Crystal record: TbYNi4 (F-43m)

The starting structure is that of TbNi2 (Fd-3m), with half of the Tb replaced by Y in one ordered arrangement.

We optimised the atoms and lattice with plane-wave PBEsol in VASP, keeping the symmetry. We then ran all-electron revPBE (FLEUR) on the result. For comparison we relaxed it with the machine-learned potential PET-OMat-S.

Computing times, on virtual CPUs of a shared server
Method | k-points | One run
PBEsol (VASP) | 10×10×10 | not given
revPBE (FLEUR) | 10×10×10 | 36 min on 4 CPUs
PET-OMat-S | n/a | under 1 s on 1 CPU
One run is the wall time to compute the 6-atom cell from scratch, at fixed geometry with those k-points, plus any analysis of its bands, orbitals and charges, which differs between methods.

The density of states is a broadened average over interpolated bands, and can be 20% or more from the value at the Fermi level itself. PBEsol: Without U the 4f levels lie too near the Fermi level. revPBE: The open 4f shell is treated as ordinary bands, which puts it at or too near the Fermi level, so gaps aren't realistic. The spins were started parallel, and another order may lie lower.

The crystal is cubic, F-43m (No. 216), with a = 7.050 Å. Its sites are Ni 16e (0.125, 0.125, 0.625); Y 4a (0, 0, 0); Tb 4c (1/4, 1/4, 1/4).

At 0 K, PET-OMat-S finds no imaginary vibration in a supercell of 48 atoms.

Formation energy (eV/atom): PBEsol gives −0.439, PET-OMat-S gives −0.432
Bulk modulus (GPa): PET-OMat-S gives 117
Density of states within 0.4 eV of E_F (states/eV per atom): PBEsol gives 1.66, revPBE gives 1.47